Relaxed structures: SrAl2O4

Biaxial strain was applied to SrAl2O4 in the (100) plane. Positive strain is tensile. The atoms and the rest of the lattice relaxed, so that the only stress is the imposed one.

SrAl2O4 (P21), -0.5% biaxial strain in the (100) plane, relaxed in r2SCAN (VASP):
{"group": "P2_1", "cell": {"a": 5.188, "b": 8.769, "c": 8.41, "beta": 93.53}, "sites": [["Al", "2a", 0.1976, 0.8209, 0.3208], ["Al", "2a", 0.2216, 0.8237, 0.7091], ["Al", "2a", 0.2714, 0.1536, 0.1998], ["Al", "2a", 0.2903, 0.1612, 0.809], ["O", "2a", 0.0595, 0.6999, 0.8317], ["O", "2a", 0.101, 0.3276, 0.7916], ["O", "2a", 0.1019, 0.0092, 0.731], ["O", "2a", 0.1168, 0.7716, 0.5143], ["O", "2a", 0.3405, 0.0014, 0.3292], ["O", "2a", 0.3558, 0.1049, 0.0078], ["O", "2a", 0.4071, 0.6758, 0.269], ["O", "2a", 0.4391, 0.3203, 0.264], ["Sr", "2a", 0.1983, 0.4984, 0.0315], ["Sr", "2a", 0.2524, 0.4893, 0.4916]]}

SrAl2O4 (P21), -0.5% biaxial strain in the (100) plane, relaxed in PBEsol (VASP):
{"group": "P2_1", "cell": {"a": 5.19, "b": 8.757, "c": 8.388, "beta": 93.62}, "sites": [["Al", "2a", 0.1958, 0.8208, 0.3214], ["Al", "2a", 0.2207, 0.8237, 0.7104], ["Al", "2a", 0.2722, 0.1533, 0.2003], ["Al", "2a", 0.2914, 0.1615, 0.8091], ["O", "2a", 0.0594, 0.7, 0.8354], ["O", "2a", 0.0979, 0.01, 0.7314], ["O", "2a", 0.1034, 0.33, 0.7926], ["O", "2a", 0.1115, 0.7697, 0.5153], ["O", "2a", 0.342, 0.0016, 0.3325], ["O", "2a", 0.3607, 0.1027, 0.0084], ["O", "2a", 0.4053, 0.6741, 0.2701], ["O", "2a", 0.4383, 0.3222, 0.2644], ["Sr", "2a", 0.1981, 0.4988, 0.0322], ["Sr", "2a", 0.2525, 0.4894, 0.4901]]}

SrAl2O4 (P21), -1% biaxial strain in the (100) plane, relaxed in r2SCAN (VASP):
{"group": "P2_1", "cell": {"a": 5.207, "b": 8.725, "c": 8.367, "beta": 93.58}, "sites": [["Al", "2a", 0.1955, 0.8203, 0.3216], ["Al", "2a", 0.2211, 0.8238, 0.7101], ["Al", "2a", 0.2715, 0.1537, 0.1996], ["Al", "2a", 0.2919, 0.1616, 0.8083], ["O", "2a", 0.057, 0.7023, 0.8348], ["O", "2a", 0.1015, 0.0103, 0.7298], ["O", "2a", 0.1035, 0.3289, 0.7901], ["O", "2a", 0.1152, 0.7693, 0.5155], ["O", "2a", 0.3378, 0.0015, 0.3308], ["O", "2a", 0.358, 0.104, 0.0076], ["O", "2a", 0.4062, 0.6758, 0.2694], ["O", "2a", 0.4408, 0.3205, 0.2639], ["Sr", "2a", 0.1975, 0.4983, 0.0326], ["Sr", "2a", 0.2531, 0.4874, 0.4929]]}

SrAl2O4 (P21), -1% biaxial strain in the (100) plane, relaxed in PBEsol (VASP):
{"group": "P2_1", "cell": {"a": 5.21, "b": 8.713, "c": 8.346, "beta": 93.66}, "sites": [["Al", "2a", 0.1937, 0.8201, 0.3224], ["Al", "2a", 0.2198, 0.8238, 0.7115], ["Al", "2a", 0.2726, 0.1534, 0.2001], ["Al", "2a", 0.293, 0.162, 0.8083], ["O", "2a", 0.0564, 0.7024, 0.8386], ["O", "2a", 0.0972, 0.0111, 0.7305], ["O", "2a", 0.106, 0.3314, 0.7908], ["O", "2a", 0.1095, 0.7675, 0.5166], ["O", "2a", 0.3395, 0.0015, 0.3338], ["O", "2a", 0.3634, 0.1022, 0.0081], ["O", "2a", 0.4045, 0.674, 0.2709], ["O", "2a", 0.4405, 0.3223, 0.2645], ["Sr", "2a", 0.1975, 0.4985, 0.0332], ["Sr", "2a", 0.2533, 0.4875, 0.4915]]}

SrAl2O4 (P21), -1.5% biaxial strain in the (100) plane, relaxed in r2SCAN (VASP):
{"group": "P2_1", "cell": {"a": 5.227, "b": 8.681, "c": 8.325, "beta": 93.65}, "sites": [["Al", "2a", 0.193, 0.8197, 0.3225], ["Al", "2a", 0.2199, 0.824, 0.7112], ["Al", "2a", 0.2722, 0.1537, 0.1993], ["Al", "2a", 0.2938, 0.162, 0.8075], ["O", "2a", 0.0538, 0.7049, 0.8381], ["O", "2a", 0.101, 0.0115, 0.7287], ["O", "2a", 0.1063, 0.3303, 0.7884], ["O", "2a", 0.113, 0.7671, 0.5167], ["O", "2a", 0.3349, 0.0016, 0.3323], ["O", "2a", 0.3605, 0.103, 0.0074], ["O", "2a", 0.4051, 0.6759, 0.2698], ["O", "2a", 0.4433, 0.3205, 0.2639], ["Sr", "2a", 0.1965, 0.4981, 0.0337], ["Sr", "2a", 0.2544, 0.4855, 0.494]]}

SrAl2O4 (P21), -1.5% biaxial strain in the (100) plane, relaxed in PBEsol (VASP):
{"group": "P2_1", "cell": {"a": 5.23, "b": 8.669, "c": 8.304, "beta": 93.73}, "sites": [["Al", "2a", 0.1911, 0.8194, 0.3234], ["Al", "2a", 0.2188, 0.824, 0.7127], ["Al", "2a", 0.273, 0.1534, 0.1998], ["Al", "2a", 0.295, 0.1624, 0.8075], ["O", "2a", 0.0533, 0.7054, 0.8424], ["O", "2a", 0.0969, 0.0123, 0.7292], ["O", "2a", 0.1079, 0.765, 0.518], ["O", "2a", 0.1095, 0.333, 0.7885], ["O", "2a", 0.3362, 0.0016, 0.3354], ["O", "2a", 0.3657, 0.1011, 0.0078], ["O", "2a", 0.4032, 0.6741, 0.2712], ["O", "2a", 0.4428, 0.3223, 0.2643], ["Sr", "2a", 0.1966, 0.4982, 0.0343], ["Sr", "2a", 0.2547, 0.4855, 0.4928]]}

SrAl2O4 (P21), -1.5% biaxial strain in the (100) plane, other dimensions held, relaxed in r2SCAN (VASP):
{"group": "P2_1", "cell": {"a": 5.167, "b": 8.681, "c": 8.325, "beta": 93.42}, "sites": [["Al", "2a", 0.1918, 0.8199, 0.3225], ["Al", "2a", 0.2215, 0.8244, 0.7105], ["Al", "2a", 0.2699, 0.1535, 0.1998], ["Al", "2a", 0.2942, 0.1618, 0.8083], ["O", "2a", 0.0589, 0.7042, 0.8386], ["O", "2a", 0.1017, 0.0116, 0.7281], ["O", "2a", 0.1088, 0.3311, 0.7887], ["O", "2a", 0.1113, 0.7676, 0.5169], ["O", "2a", 0.3332, 0.0021, 0.3333], ["O", "2a", 0.358, 0.1016, 0.0078], ["O", "2a", 0.4021, 0.6751, 0.2689], ["O", "2a", 0.4389, 0.321, 0.2646], ["Sr", "2a", 0.1955, 0.4968, 0.0338], ["Sr", "2a", 0.2532, 0.487, 0.4944]]}

SrAl2O4 (P21), -1.5% biaxial strain in the (100) plane, other dimensions held, relaxed in PBEsol (VASP):
{"group": "P2_1", "cell": {"a": 5.169, "b": 8.669, "c": 8.304, "beta": 93.53}, "sites": [["Al", "2a", 0.1898, 0.8196, 0.3233], ["Al", "2a", 0.2205, 0.8245, 0.712], ["Al", "2a", 0.2704, 0.1532, 0.2004], ["Al", "2a", 0.2954, 0.1622, 0.8084], ["O", "2a", 0.0586, 0.7049, 0.8429], ["O", "2a", 0.0977, 0.0126, 0.7283], ["O", "2a", 0.106, 0.7654, 0.5182], ["O", "2a", 0.1121, 0.3338, 0.7888], ["O", "2a", 0.3342, 0.0022, 0.3365], ["O", "2a", 0.3625, 0.0995, 0.0083], ["O", "2a", 0.4001, 0.6733, 0.2701], ["O", "2a", 0.4382, 0.3228, 0.265], ["Sr", "2a", 0.1953, 0.4969, 0.0345], ["Sr", "2a", 0.2532, 0.4868, 0.4934]]}
